Relaxed structures: CuAlSe2

The Al and Cu atoms of CuAlSe2 were arranged in different patterns on the sites that they share. All patterns used one cell of 16 atoms with 8 of these sites, and the atoms and the lattice relaxed.

CuAlSe2 (Fdd2), relaxed in r2SCAN (VASP):
{"group": "Fdd2", "cell": {"a": 7.911, "b": 7.914, "c": 11.039}, "sites": [["Al", "8a", 0, 0, 0.7502], ["Cu", "8a", 0, 0, 0.2497], ["Se", "16b", 0.0014, 0.2516, 0.1251]]}

CuAlSe2 (Fdd2), relaxed in PBEsol (VASP):
{"group": "Fdd2", "cell": {"a": 7.866, "b": 7.866, "c": 11.034}, "sites": [["Al", "8a", 0, 0, 0.75], ["Cu", "8a", 0, 0, 0.25], ["Se", "16b", 0.0012, 0.2512, 0.625]]}

CuAlSe2 (Pmm2), relaxed in r2SCAN (VASP):
{"group": "Pmm2", "cell": {"a": 3.91, "b": 3.911, "c": 5.638}, "sites": [["Al", "1d", 0.5, 0.5, 0.4999], ["Cu", "1a", 0, 0, 0.0004], ["Se", "1b", 0, 0.5, 0.2488], ["Se", "1c", 0.5, 0, 0.7509]]}

CuAlSe2 (started in Pmm2), relaxed in PBEsol (VASP):
{"group": "P-4m2", "cell": {"a": 3.907, "c": 5.587}, "sites": [["Al", "1c", 0.5, 0.5, 0.5], ["Cu", "1a", 0, 0, 0], ["Se", "2g", 0, 0.5, 0.7558]]}

CuAlSe2 (Pmn21), relaxed in r2SCAN (VASP):
{"group": "Pmn2_1", "cell": {"a": 3.977, "b": 7.867, "c": 5.578}, "sites": [["Al", "2a", 0, 0.6372, 0.979], ["Cu", "2a", 0, 0.1232, 0.0222], ["Se", "2a", 0, 0.3739, 0.7444], ["Se", "2a", 0, 0.882, 0.7543]]}

CuAlSe2 (R3m), relaxed in r2SCAN (VASP):
{"group": "R3m", "cell": {"a": 3.973, "c": 19.153}, "sites": [["Al", "3a", 0, 0, 0.4909], ["Cu", "3a", 0, 0, 0.0109], ["Se", "3a", 0, 0, 0.371], ["Se", "3a", 0, 0, 0.8773]]}

CuAlSe2 (started in R3m), relaxed in PBEsol (VASP):
{"group": "Cm", "cell": {"a": 6.859, "b": 3.963, "c": 6.733, "beta": 109.83}, "sites": [["Al", "2a", 0.0091, 0.5, 0.5272], ["Cu", "2a", 0.4893, 0.5, 0.9676], ["Se", "2a", 0.1211, 0, 0.3634], ["Se", "2a", 0.1306, 0.5, 0.8919]]}
